YRuAl (P-62m)

YRuAl was built from YIrAl (P-62m) by replacing Ir by Ru.

PBEsol: plane-wave DFT (our DFT code), gave the structure
HSE06: hybrid DFT (our DFT code), relaxed for itself
PET-OMAD-S: machine-learned potential, relaxed for itself
r2SCAN: meta-GGA DFT (our DFT code), relaxed for itself

Computing times, on virtual CPUs of a shared AMD EPYC server
Method | k-points | One run
PBEsol (our DFT code) | 6×6×8 | 30 s on 1 CPU
r2SCAN (our DFT code) | 6×6×8 | 52 s on 1 CPU
TM (VASP) | 6×6×8 | not given
HSE06 (our DFT code) | 6×6×8 | 55 s on 6 CPUs
HSEsol (our DFT code) | 6×6×8 | 52 s on 6 CPUs
PET-OMAD-S | n/a | under 1 s on 1 CPU
PBEsol+DMFT (w2dynamics) | 10×6×6 | not given
One run is the wall time to compute the 9-atom cell from scratch, at fixed geometry with those k-points, plus any analysis of its bands, orbitals and charges, which differs between methods. DMFT's k-points and times are for primitive cells, which can have fewer atoms, and one run covers its bands and all the iterations of its loop.

HSE06 tends to make a metal's bands too wide and its moments too large, so a GGA is often nearer to measurement. The density of states is a broadened average over interpolated bands, and can be 20% or more from the value at the Fermi level itself.

The crystal is hexagonal (P-62m). Its primitive cell in POSCAR format:
YRuAl
1.0
6.8559 0 0
-3.4279 5.9374 0
0 0 4.0722
Al Y Ru
3 3 3
Direct
0.7596 0 0.5
0.2404 0.2404 0.5
0 0.7596 0.5
0.4171 0 0
0.5829 0.5829 0
0 0.4171 0
0 0 0
0.3333 0.6667 0.5
0.6667 0.3333 0.5

At 0 K, PBEsol in the program GPAW finds no imaginary vibration at the zone centre.

Property | Method and value
Formation energy (eV/atom) | PBEsol gives −0.523, HSE06 gives −0.628, PET-OMAD-S gives −0.551, r2SCAN gives −0.582
Volume per atom (Å³) | PBEsol gives 18.42, HSE06 gives 18.68, PET-OMAD-S gives 18.30, r2SCAN gives 18.82
Bulk modulus (GPa) | PBEsol gives 119, HSE06 gives 118, PET-OMAD-S gives 113
Density of states at E_F (states/eV per atom) | PBEsol gives 0.59, HSE06 gives 0.44, r2SCAN gives 0.55
Shear modulus (GPa) | PBEsol gives 42, HSE06 gives 38, PET-OMAD-S gives 42
Debye temperature from elasticity (K) | PBEsol gives 320, HSE06 gives 308, PET-OMAD-S gives 319
Highest phonon at Γ (cm⁻¹) | PBEsol gives 326, HSE06 gives 322, PET-OMAD-S gives 335

It has no band gap in PBEsol. It has none in HSE06 or HSEsol either. Dynamical mean-field theory (PBEsol+DMFT in w2dynamics; U = 4.7 eV and J = 0.62 eV on Ru d) describes the paramagnet at 600 K. Such results depend on U and J. The paramagnet is a Fermi liquid. It has a mass enhancement of 1.1 and no large unscreened d moment.